Relaxed structures: BaCa2Mg

In BaCa2Mg, one Mg atom in 8 was replaced by Cu, Zn or In. All runs used one cell of 32 atoms, in which the atoms and the lattice relaxed.

BaCa2Mg (P4/mmm), relaxed in r2SCAN (our DFT code):
{"group": "P4/mmm", "cell": {"a": 3.993, "c": 10.632}, "sites": [["Ba", "1a", 0, 0, 0], ["Ca", "2h", 0.5, 0.5, 0.3116], ["Mg", "1b", 0, 0, 0.5]]}

BaCa2Mg (P4/mmm), relaxed in PBEsol (our DFT code):
{"group": "P4/mmm", "cell": {"a": 3.923, "c": 10.317}, "sites": [["Ba", "1a", 0, 0, 0], ["Ca", "2h", 0.5, 0.5, 0.307], ["Mg", "1b", 0, 0, 0.5]]}

BaCa2Mg (P4/mmm), relaxed in r2SCAN+D3(BJ)-ATM+SOC (our DFT code):
{"group": "P4/mmm", "cell": {"a": 3.956, "c": 10.583}, "sites": [["Ba", "1a", 0, 0, 0], ["Ca", "2h", 0.5, 0.5, 0.3109], ["Mg", "1b", 0, 0, 0.5]]}

BaCa2Mg (P4/mmm), relaxed in HSE06 (our DFT code):
{"group": "P4/mmm", "cell": {"a": 4.049, "c": 10.575}, "sites": [["Ba", "1a", 0, 0, 0], ["Ca", "2h", 0.5, 0.5, 0.3103], ["Mg", "1b", 0, 0, 0.5]]}

BaCa2Mg (P4/mmm), relaxed in WC (SIESTA):
{"group": "P4/mmm", "cell": {"a": 3.861, "c": 10.216}, "sites": [["Ba", "1a", 0, 0, 0], ["Ca", "2h", 0.5, 0.5, 0.3037], ["Mg", "1b", 0, 0, 0.5]]}

Cu substituting for Mg in BaCa2Mg (P4/mmm), 1 in 8, relaxed in r2SCAN (our DFT code):
{"group": "I4/mmm", "cell": {"a": 11.247, "c": 21.078}, "sites": [["Ba", "4d", 0, 0.5, 0.25], ["Ba", "4e", 0, 0, 0.2529], ["Ba", "8f", 0.25, 0.25, 0.25], ["Ca", "16n", 0, 0.2366, 0.0887], ["Ca", "16n", 0, 0.2527, 0.4049], ["Cu", "2a", 0, 0, 0], ["Mg", "2b", 0, 0, 0.5], ["Mg", "4c", 0, 0.5, 0], ["Mg", "8h", 0.2437, 0.2437, 0.5]]}

Cu substituting for Mg in BaCa2Mg (P4/mmm), 1 in 8, relaxed in PBEsol (our DFT code):
{"group": "I4/mmm", "cell": {"a": 11.074, "c": 20.363}, "sites": [["Ba", "4d", 0, 0.5, 0.25], ["Ba", "4e", 0, 0, 0.252], ["Ba", "8f", 0.25, 0.25, 0.25], ["Ca", "16n", 0, 0.2367, 0.0908], ["Ca", "16n", 0, 0.2522, 0.4026], ["Cu", "2a", 0, 0, 0], ["Mg", "2b", 0, 0, 0.5], ["Mg", "4c", 0, 0.5, 0], ["Mg", "8h", 0.2436, 0.2436, 0.5]]}

Cu substituting for Mg in BaCa2Mg (P4/mmm), 1 in 8, relaxed in r2SCAN+D3(BJ)-ATM+SOC (our DFT code):
{"group": "I4/mmm", "cell": {"a": 11.148, "c": 20.964}, "sites": [["Ba", "4d", 0, 0.5, 0.25], ["Ba", "4e", 0, 0, 0.2526], ["Ba", "8f", 0.25, 0.25, 0.25], ["Ca", "16n", 0, 0.2368, 0.089], ["Ca", "16n", 0, 0.2528, 0.4044], ["Cu", "2a", 0, 0, 0], ["Mg", "2b", 0, 0, 0.5], ["Mg", "4c", 0, 0.5, 0], ["Mg", "8h", 0.2435, 0.2435, 0.5]]}

Cu substituting for Mg in BaCa2Mg (P4/mmm), 1 in 8, relaxed in HSE06 (our DFT code):
{"group": "I4/mmm", "cell": {"a": 11.418, "c": 20.963}, "sites": [["Ba", "4d", 0, 0.5, 0.25], ["Ba", "4e", 0, 0, 0.2536], ["Ba", "8f", 0.25, 0.25, 0.25], ["Ca", "16n", 0, 0.2386, 0.0903], ["Ca", "16n", 0, 0.2521, 0.4049], ["Cu", "2a", 0, 0, 0], ["Mg", "2b", 0, 0, 0.5], ["Mg", "4c", 0, 0.5, 0], ["Mg", "8h", 0.245, 0.245, 0.5]]}

Cu substituting for Mg in BaCa2Mg (P4/mmm), 1 in 8, relaxed in WC (SIESTA):
{"group": "I4/mmm", "cell": {"a": 10.891, "c": 20.191}, "sites": [["Ba", "4d", 0, 0.5, 0.25], ["Ba", "4e", 0, 0, 0.2511], ["Ba", "8f", 0.25, 0.25, 0.25], ["Ca", "16n", 0, 0.2382, 0.0924], ["Ca", "16n", 0, 0.2522, 0.401], ["Cu", "2a", 0, 0, 0], ["Mg", "2b", 0, 0, 0.5], ["Mg", "4c", 0, 0.5, 0], ["Mg", "8h", 0.2439, 0.2439, 0.5]]}

Zn substituting for Mg in BaCa2Mg (P4/mmm), 1 in 8, relaxed in r2SCAN (our DFT code):
{"group": "I4/mmm", "cell": {"a": 11.23, "c": 21.196}, "sites": [["Ba", "4d", 0, 0.5, 0.25], ["Ba", "4e", 0, 0, 0.2512], ["Ba", "8f", 0.25, 0.25, 0.25], ["Ca", "16n", 0, 0.24, 0.0903], ["Ca", "16n", 0, 0.252, 0.4046], ["Mg", "2b", 0, 0, 0.5], ["Mg", "4c", 0, 0.5, 0], ["Mg", "8h", 0.2448, 0.2448, 0.5], ["Zn", "2a", 0, 0, 0]]}

Zn substituting for Mg in BaCa2Mg (P4/mmm), 1 in 8, relaxed in PBEsol (our DFT code):
{"group": "I4/mmm", "cell": {"a": 11.063, "c": 20.487}, "sites": [["Ba", "4d", 0, 0.5, 0.25], ["Ba", "4e", 0, 0, 0.251], ["Ba", "8f", 0.25, 0.25, 0.25], ["Ca", "16n", 0, 0.2401, 0.0923], ["Ca", "16n", 0, 0.2517, 0.4026], ["Mg", "2b", 0, 0, 0.5], ["Mg", "4c", 0, 0.5, 0], ["Mg", "8h", 0.2451, 0.2451, 0.5], ["Zn", "2a", 0, 0, 0]]}

Zn substituting for Mg in BaCa2Mg (P4/mmm), 1 in 8, relaxed in r2SCAN+D3(BJ)-ATM+SOC (our DFT code):
{"group": "I4/mmm", "cell": {"a": 11.134, "c": 21.073}, "sites": [["Ba", "4d", 0, 0.5, 0.25], ["Ba", "4e", 0, 0, 0.2509], ["Ba", "8f", 0.25, 0.25, 0.25], ["Ca", "16n", 0, 0.2401, 0.0906], ["Ca", "16n", 0, 0.2521, 0.4042], ["Mg", "2b", 0, 0, 0.5], ["Mg", "4c", 0, 0.5, 0], ["Mg", "8h", 0.2446, 0.2446, 0.5], ["Zn", "2a", 0, 0, 0]]}

Zn substituting for Mg in BaCa2Mg (P4/mmm), 1 in 8, relaxed in HSE06 (our DFT code):
{"group": "I4/mmm", "cell": {"a": 11.393, "c": 21.081}, "sites": [["Ba", "4d", 0, 0.5, 0.25], ["Ba", "4e", 0, 0, 0.2517], ["Ba", "8f", 0.25, 0.25, 0.25], ["Ca", "16n", 0, 0.2413, 0.0917], ["Ca", "16n", 0, 0.2515, 0.4045], ["Mg", "2b", 0, 0, 0.5], ["Mg", "4c", 0, 0.5, 0], ["Mg", "8h", 0.2461, 0.2461, 0.5], ["Zn", "2a", 0, 0, 0]]}

Zn substituting for Mg in BaCa2Mg (P4/mmm), 1 in 8, relaxed in WC (SIESTA):
{"group": "I4/mmm", "cell": {"a": 10.878, "c": 20.292}, "sites": [["Ba", "4d", 0, 0.5, 0.25], ["Ba", "4e", 0, 0, 0.2513], ["Ba", "8f", 0.25, 0.25, 0.25], ["Ca", "16n", 0, 0.2406, 0.094], ["Ca", "16n", 0, 0.252, 0.4012], ["Mg", "2b", 0, 0, 0.5], ["Mg", "4c", 0, 0.5, 0], ["Mg", "8h", 0.2456, 0.2456, 0.5], ["Zn", "2a", 0, 0, 0]]}

In substituting for Mg in BaCa2Mg (P4/mmm), 1 in 8, relaxed in r2SCAN (our DFT code):
{"group": "I4/mmm", "cell": {"a": 11.238, "c": 21.271}, "sites": [["Ba", "4d", 0, 0.5, 0.25], ["Ba", "4e", 0, 0, 0.2483], ["Ba", "8f", 0.25, 0.25, 0.25], ["Ca", "16n", 0, 0.244, 0.0919], ["Ca", "16n", 0, 0.2509, 0.4045], ["In", "2a", 0, 0, 0], ["Mg", "2b", 0, 0, 0.5], ["Mg", "4c", 0, 0.5, 0], ["Mg", "8h", 0.2456, 0.2456, 0.5]]}

In substituting for Mg in BaCa2Mg (P4/mmm), 1 in 8, relaxed in PBEsol (our DFT code):
{"group": "I4/mmm", "cell": {"a": 11.066, "c": 20.585}, "sites": [["Ba", "4d", 0, 0.5, 0.25], ["Ba", "4e", 0, 0, 0.2482], ["Ba", "8f", 0.25, 0.25, 0.25], ["Ca", "16n", 0, 0.2442, 0.0941], ["Ca", "16n", 0, 0.2506, 0.4025], ["In", "2a", 0, 0, 0], ["Mg", "2b", 0, 0, 0.5], ["Mg", "4c", 0, 0.5, 0], ["Mg", "8h", 0.2463, 0.2463, 0.5]]}

In substituting for Mg in BaCa2Mg (P4/mmm), 1 in 8, relaxed in r2SCAN+D3(BJ)-ATM+SOC (our DFT code):
{"group": "I4/mmm", "cell": {"a": 11.132, "c": 21.18}, "sites": [["Ba", "4d", 0, 0.5, 0.25], ["Ba", "4e", 0, 0, 0.2482], ["Ba", "8f", 0.25, 0.25, 0.25], ["Ca", "16n", 0, 0.2443, 0.0923], ["Ca", "16n", 0, 0.251, 0.404], ["In", "2a", 0, 0, 0], ["Mg", "2b", 0, 0, 0.5], ["Mg", "4c", 0, 0.5, 0], ["Mg", "8h", 0.2456, 0.2456, 0.5]]}

In substituting for Mg in BaCa2Mg (P4/mmm), 1 in 8, relaxed in HSE06 (our DFT code):
{"group": "I4/mmm", "cell": {"a": 11.426, "c": 21.05}, "sites": [["Ba", "4d", 0, 0.5, 0.25], ["Ba", "4e", 0, 0, 0.2482], ["Ba", "8f", 0.25, 0.25, 0.25], ["Ca", "16n", 0, 0.2436, 0.0924], ["Ca", "16n", 0, 0.2503, 0.4044], ["In", "2a", 0, 0, 0], ["Mg", "2b", 0, 0, 0.5], ["Mg", "4c", 0, 0.5, 0], ["Mg", "8h", 0.2463, 0.2463, 0.5]]}

In substituting for Mg in BaCa2Mg (P4/mmm), 1 in 8, relaxed in WC (SIESTA):
{"group": "I4/mmm", "cell": {"a": 10.87, "c": 20.512}, "sites": [["Ba", "4d", 0, 0.5, 0.25], ["Ba", "4e", 0, 0, 0.2485], ["Ba", "8f", 0.25, 0.25, 0.25], ["Ca", "16n", 0, 0.2453, 0.0962], ["Ca", "16n", 0, 0.2507, 0.4009], ["In", "2a", 0, 0, 0], ["Mg", "2b", 0, 0, 0.5], ["Mg", "4c", 0, 0.5, 0], ["Mg", "8h", 0.2471, 0.2471, 0.5]]}
